TiAlVC2 (R3m)

TiAlVC2 was modelled from TiTaVC2 (R3m; itself made from Ta2VC2 by substitution) by replacing Ta by Al.

Structure relaxed by PBEsol in the program VASP. Relaxed separately: the machine-learned potential PET-OMat-S.

Computing times, on virtual CPUs of a shared server
Method | k-points | One run
PBEsol (VASP) | 14×14×14 | 3.8 min on 1 CPU
TPSS (VASP) | 14×14×14 | 10 min on 2 CPUs
PET-OMat-S | n/a | under 1 s on 1 CPU
One run is the wall time to compute the 5-atom cell from scratch, at fixed geometry with those k-points, plus any analysis of its bands, orbitals and charges, which differs between methods.

The density of states is a broadened average over interpolated bands, and can be 20% or more from the value at the Fermi level itself. The formation energy's elemental references include diamond-cubic C.

Property | Method and value
Formation energy (eV/atom) | PBEsol gives −0.416, PET-OMat-S gives −0.398
Volume per atom (Å³) | PBEsol gives 10.95, PET-OMat-S gives 11.25
Bulk modulus (GPa) | PET-OMat-S gives 164
Density of states at E_F (states/eV per atom) | PBEsol gives 0.49

It has no band gap in PBEsol, and the states at the Fermi level are mainly V d and Ti d.

At 0 K, PET-OMat-S finds no imaginary vibration in a supercell of 80 atoms.

data_TiAlVC2
_symmetry_space_group_name_H-M 'R3m'
_symmetry_Int_Tables_number 160
_cell_length_a 3
_cell_length_b 3
_cell_length_c 21.085
_cell_angle_alpha 90
_cell_angle_beta 90
_cell_angle_gamma 120
loop_
_atom_site_label
_atom_site_fract_x
_atom_site_fract_y
_atom_site_fract_z
C1 0 0 0.391
C2 0 0 0.6106
Ti1 0 0 0.225
V1 0 0 0.9997
Al1 0 0 0.7736